Relaxed structures from a DFT study of B on Be's site in BeO (P63mc); B relaxed off the site

They can include metastable forms, forms that only their symmetry keeps from distorting, and reference structures, such as a clean host or a free molecule. Many lattices were held, and may come from another functional.

A supercell with the defect (1 B, 35 Be and 36 O atoms, charge -1), relaxed in r2SCAN:
72
Lattice="8.0785 0 0 4.0393 6.9962 0 0 0 8.7474" pbc="T T T"
Be 5.12 6.256 0.097
Be 11.038 6.255 0.097
B 8.079 0.778 0.184
O 2.684 1.53 1.646
O 5.396 1.53 1.646
O 8.079 1.494 1.583
O 6.734 3.869 1.643
O 9.425 3.869 1.643
O 4.04 3.856 1.653
O 5.413 6.154 1.749
O 8.079 6.205 1.662
O 10.746 6.154 1.749
Be 8.076 3.094 2.097
Be 1.36 0.726 2.2
Be 6.714 0.726 2.2
Be 4.037 0.758 2.173
Be 2.679 3.097 2.17
Be 5.394 3.097 2.17
Be 4.037 5.41 2.232
Be 6.748 5.413 2.194
Be 9.405 5.412 2.195
O 1.342 0.775 3.835
O 4.037 0.772 3.833
O 6.731 0.775 3.835
O 2.686 3.1 3.822
O 5.387 3.099 3.822
O 8.076 3.098 3.795
O 4.037 5.423 3.869
O 6.741 5.434 3.857
O 9.411 5.434 3.857
Be 2.695 1.551 4.367
Be 5.384 1.551 4.367
Be 8.079 1.569 4.362
Be 4.04 3.862 4.365
Be 6.739 3.88 4.371
Be 9.42 3.88 4.371
Be 5.391 6.209 4.385
Be 8.079 6.208 4.397
Be 10.767 6.209 4.385
O 2.695 1.559 6.008
O 5.385 1.559 6.008
O 8.079 1.597 5.984
O 4.04 3.859 5.986
O 6.714 3.909 6.006
O 9.444 3.909 6.006
O 5.374 6.244 6.023
O 8.08 6.231 6.041
O 10.785 6.244 6.023
Be 1.319 0.829 6.538
Be 6.754 0.829 6.538
Be 4.037 5.412 6.532
Be 4.037 0.788 6.568
Be 2.683 3.118 6.556
Be 5.39 3.118 6.556
Be 8.076 3.164 6.608
Be 6.709 5.473 6.606
Be 9.443 5.473 6.606
O 4.037 5.262 8.118
O 4.037 0.813 8.211
O 1.304 0.943 8.155
O 6.769 0.944 8.155
O 2.686 3.112 8.201
O 5.387 3.112 8.201
O 8.076 3.342 8.152
O 6.68 5.525 8.23
O 9.473 5.525 8.23
Be 2.667 1.588 8.734
Be 5.413 1.588 8.734
Be 4.04 3.824 8.722
Be 6.754 3.939 8.707
Be 9.405 3.939 8.707
Be 8.079 6.23 8.735

A supercell with the defect (1 B, 95 Be and 96 O atoms, charge -1), relaxed in r2SCAN:
192
Lattice="10.7714 0 0 5.3857 9.3283 0 0 0 13.1211" pbc="T T T"
Be 6.447 8.597 0.112
Be 15.095 8.598 0.111
B 10.772 0.787 0.191
O 10.771 1.499 1.587
O 9.423 3.88 1.641
O 12.119 3.88 1.641
O 2.681 1.541 1.653
O 5.385 1.545 1.652
O 8.089 1.541 1.653
O 4.037 3.871 1.655
O 6.733 3.871 1.655
O 5.385 6.191 1.662
O 8.08 6.202 1.661
O 10.771 6.216 1.65
O 13.462 6.202 1.661
O 9.426 8.544 1.661
O 12.116 8.544 1.661
O 6.761 8.491 1.752
O 14.781 8.491 1.751
Be 10.771 3.097 2.098
Be 1.364 0.73 2.206
Be 9.408 0.73 2.206
Be 4.037 0.766 2.178
Be 6.734 0.766 2.178
Be 2.684 3.101 2.174
Be 5.386 3.099 2.18
Be 8.088 3.101 2.174
Be 4.035 5.428 2.184
Be 6.736 5.428 2.184
Be 9.427 5.429 2.17
Be 12.115 5.429 2.17
Be 5.386 7.741 2.238
Be 8.097 7.745 2.201
Be 13.446 7.745 2.201
Be 10.771 7.77 2.178
O 1.346 0.768 3.848
O 4.039 0.77 3.84
O 6.733 0.77 3.84
O 9.426 0.768 3.848
O 2.692 3.099 3.834
O 5.386 3.1 3.839
O 8.08 3.099 3.834
O 10.771 3.085 3.802
O 4.037 5.43 3.845
O 6.734 5.43 3.845
O 9.429 5.429 3.836
O 12.114 5.429 3.836
O 10.771 7.767 3.843
O 5.386 7.751 3.879
O 8.093 7.757 3.865
O 13.45 7.757 3.865
Be 2.694 1.548 4.372
Be 5.385 1.547 4.37
Be 8.076 1.548 4.372
Be 10.771 1.549 4.369
Be 4.036 3.877 4.368
Be 6.734 3.877 4.368
Be 9.432 3.873 4.352
Be 12.11 3.873 4.352
Be 5.385 6.2 4.386
Be 8.085 6.205 4.377
Be 10.771 6.21 4.367
Be 13.457 6.205 4.377
Be 6.738 8.533 4.382
Be 9.429 8.542 4.379
Be 12.113 8.542 4.379
Be 14.803 8.533 4.382
O 2.693 1.551 6.023
O 5.385 1.551 6.024
O 8.077 1.551 6.023
O 10.771 1.554 6.02
O 4.038 3.88 6.021
O 6.732 3.88 6.021
O 9.427 3.883 6.012
O 12.115 3.883 6.012
O 5.385 6.209 6.034
O 8.079 6.213 6.029
O 10.771 6.218 6.024
O 13.462 6.213 6.029
O 6.733 8.547 6.032
O 9.427 8.549 6.033
O 12.115 8.549 6.032
O 14.808 8.547 6.032
Be 1.346 0.776 6.56
Be 4.04 0.776 6.564
Be 6.731 0.776 6.564
Be 9.425 0.776 6.56
Be 2.69 3.108 6.554
Be 5.386 3.106 6.558
Be 8.081 3.108 6.554
Be 10.771 3.112 6.554
Be 4.036 5.435 6.561
Be 6.736 5.435 6.561
Be 9.427 5.44 6.559
Be 12.116 5.44 6.559
Be 5.386 7.771 6.565
Be 8.08 7.772 6.567
Be 10.771 7.773 6.568
Be 13.463 7.771 6.566
O 1.346 0.785 8.204
O 4.039 0.781 8.211
O 6.732 0.781 8.211
O 9.425 0.785 8.204
O 2.692 3.114 8.199
O 5.386 3.11 8.206
O 8.079 3.114 8.199
O 10.771 3.125 8.195
O 4.035 5.44 8.203
O 6.736 5.44 8.203
O 9.425 5.452 8.206
O 12.118 5.452 8.206
O 5.386 7.776 8.211
O 8.076 7.78 8.214
O 10.771 7.781 8.217
O 13.466 7.78 8.214
Be 2.691 1.562 8.745
Be 8.079 1.562 8.745
Be 10.771 1.576 8.739
Be 4.037 3.888 8.745
Be 6.733 3.888 8.745
Be 9.423 3.898 8.747
Be 12.118 3.898 8.747
Be 5.385 6.212 8.736
Be 5.385 1.556 8.752
Be 8.076 6.228 8.755
Be 10.771 6.226 8.754
Be 13.466 6.228 8.755
Be 6.729 8.561 8.757
Be 9.421 8.555 8.761
Be 12.121 8.555 8.761
Be 14.812 8.561 8.757
O 2.693 1.569 10.386
O 5.385 1.558 10.399
O 8.077 1.569 10.386
O 10.771 1.596 10.361
O 4.042 3.887 10.388
O 6.728 3.887 10.388
O 9.407 3.915 10.376
O 12.135 3.914 10.376
O 5.385 6.196 10.361
O 8.065 6.237 10.397
O 10.771 6.235 10.397
O 13.476 6.237 10.397
O 6.719 8.576 10.399
O 9.418 8.563 10.404
O 12.123 8.563 10.404
O 14.822 8.575 10.398
Be 1.322 0.829 10.916
Be 4.03 0.786 10.939
Be 6.741 0.786 10.939
Be 9.449 0.829 10.915
Be 2.687 3.126 10.931
Be 5.386 3.112 10.933
Be 8.084 3.126 10.931
Be 4.039 5.441 10.931
Be 6.732 5.441 10.931
Be 9.417 5.463 10.942
Be 12.125 5.463 10.942
Be 5.385 7.744 10.913
Be 10.771 7.79 10.947
Be 10.771 3.155 10.973
Be 8.053 7.8 10.976
Be 13.489 7.799 10.976
O 1.313 0.934 12.539
O 9.458 0.931 12.539
O 10.771 3.316 12.523
O 5.385 7.582 12.503
O 4.021 0.797 12.587
O 6.751 0.796 12.587
O 2.7 3.138 12.577
O 5.386 3.106 12.585
O 8.072 3.137 12.578
O 4.031 5.41 12.582
O 6.74 5.41 12.582
O 9.403 5.502 12.582
O 12.139 5.502 12.582
O 8.05 7.802 12.601
O 10.771 7.805 12.59
O 13.492 7.801 12.601
Be 2.666 1.6 13.114
Be 5.385 1.552 13.113
Be 8.105 1.599 13.114
Be 4.03 3.881 13.115
Be 6.741 3.881 13.114
Be 9.454 3.912 13.082
Be 12.088 3.912 13.082
Be 5.385 6.141 13.106
Be 10.771 6.242 13.105
Be 8.062 6.258 13.113
Be 13.48 6.258 13.113
Be 9.385 8.557 13.117
Be 12.157 8.557 13.117

A supercell with the defect (1 B, 35 Be and 36 O atoms, charge -1), relaxed in HSE06 with r2SCAN's correction to the forces for the k-mesh:
72
Lattice="8.0527 0 0 4.0263 6.9738 0 0 0 8.7199" pbc="T T T"
Be 5.101 6.243 0.098
Be 11.005 6.241 0.098
B 8.052 0.784 0.189
O 2.675 1.526 1.642
O 5.379 1.526 1.642
O 8.053 1.49 1.576
O 4.027 3.845 1.647
O 6.712 3.857 1.638
O 9.395 3.857 1.638
O 5.396 6.136 1.741
O 10.711 6.136 1.742
O 8.054 6.185 1.656
Be 8.05 3.084 2.092
Be 1.355 0.725 2.192
Be 6.693 0.724 2.192
Be 4.024 0.756 2.167
Be 2.671 3.087 2.163
Be 5.377 3.087 2.163
Be 4.024 5.395 2.221
Be 6.727 5.395 2.188
Be 9.373 5.395 2.188
O 1.338 0.773 3.823
O 4.024 0.77 3.821
O 6.71 0.773 3.823
O 2.678 3.09 3.81
O 5.37 3.09 3.81
O 8.05 3.088 3.781
O 6.72 5.417 3.844
O 9.381 5.417 3.844
O 4.024 5.406 3.855
Be 8.053 1.562 4.349
Be 2.686 1.546 4.354
Be 5.367 1.546 4.354
Be 4.027 3.85 4.35
Be 6.717 3.867 4.356
Be 9.389 3.867 4.356
Be 5.374 6.189 4.369
Be 8.053 6.189 4.383
Be 10.733 6.189 4.369
O 2.686 1.553 5.991
O 5.368 1.553 5.991
O 8.054 1.591 5.967
O 4.027 3.847 5.967
O 6.694 3.896 5.986
O 9.413 3.896 5.987
O 5.358 6.223 6.003
O 8.054 6.211 6.021
O 10.75 6.223 6.003
Be 1.315 0.823 6.519
Be 4.024 0.785 6.547
Be 6.733 0.824 6.519
Be 2.675 3.108 6.536
Be 5.373 3.108 6.536
Be 4.024 5.395 6.51
Be 8.051 3.154 6.584
Be 6.689 5.453 6.585
Be 9.412 5.454 6.585
O 1.299 0.931 8.135
O 6.748 0.933 8.135
O 8.05 3.327 8.127
O 4.025 5.25 8.093
O 4.024 0.81 8.186
O 2.677 3.102 8.175
O 5.371 3.102 8.175
O 6.66 5.505 8.203
O 9.441 5.506 8.204
Be 2.659 1.581 8.707
Be 5.394 1.582 8.707
Be 4.027 3.813 8.696
Be 6.731 3.929 8.68
Be 9.376 3.929 8.68
Be 8.053 6.208 8.707

A supercell with the defect (1 B, 35 Be and 36 O atoms, charge -1), relaxed in PBEsol with r2SCAN's correction to the forces for the k-mesh:
72
Lattice="8.0834 0 0 4.0417 7.0004 0 0 0 8.7516" pbc="T T T"
Be 5.126 6.266 0.096
Be 11.041 6.264 0.097
B 8.082 0.79 0.189
O 2.686 1.531 1.647
O 5.399 1.531 1.647
O 8.084 1.499 1.582
O 6.737 3.872 1.644
O 9.432 3.872 1.644
O 4.043 3.859 1.653
O 5.418 6.158 1.748
O 8.085 6.209 1.662
O 10.75 6.157 1.749
Be 8.081 3.097 2.099
Be 1.358 0.726 2.197
Be 6.72 0.726 2.198
Be 4.039 0.759 2.175
Be 2.681 3.099 2.171
Be 5.397 3.099 2.171
Be 4.04 5.416 2.227
Be 6.754 5.415 2.198
Be 9.408 5.414 2.198
O 1.343 0.776 3.836
O 4.039 0.772 3.835
O 6.735 0.776 3.836
O 2.687 3.101 3.823
O 5.391 3.101 3.823
O 8.081 3.101 3.793
O 4.039 5.427 3.869
O 6.746 5.437 3.858
O 9.416 5.437 3.859
Be 2.696 1.551 4.369
Be 5.388 1.551 4.369
Be 8.084 1.568 4.362
Be 4.042 3.864 4.365
Be 6.743 3.881 4.372
Be 9.425 3.881 4.372
Be 5.395 6.212 4.383
Be 8.084 6.212 4.4
Be 10.774 6.212 4.384
O 2.697 1.558 6.013
O 5.388 1.559 6.012
O 8.085 1.598 5.987
O 4.043 3.861 5.989
O 6.72 3.91 6.01
O 9.449 3.911 6.01
O 5.379 6.247 6.024
O 8.085 6.233 6.044
O 10.791 6.247 6.024
Be 1.32 0.826 6.541
Be 6.759 0.827 6.541
Be 4.04 5.416 6.532
Be 4.039 0.788 6.571
Be 2.685 3.12 6.561
Be 5.393 3.12 6.561
Be 8.081 3.164 6.61
Be 6.714 5.474 6.609
Be 9.448 5.474 6.609
O 4.04 5.27 8.121
O 4.039 0.813 8.216
O 1.303 0.939 8.162
O 6.775 0.943 8.162
O 2.687 3.115 8.206
O 5.391 3.115 8.206
O 8.081 3.335 8.161
O 6.682 5.529 8.236
O 9.48 5.53 8.236
Be 2.67 1.587 8.74
Be 5.414 1.587 8.74
Be 4.042 3.828 8.73
Be 6.754 3.943 8.714
Be 9.414 3.943 8.714
Be 8.084 6.231 8.74
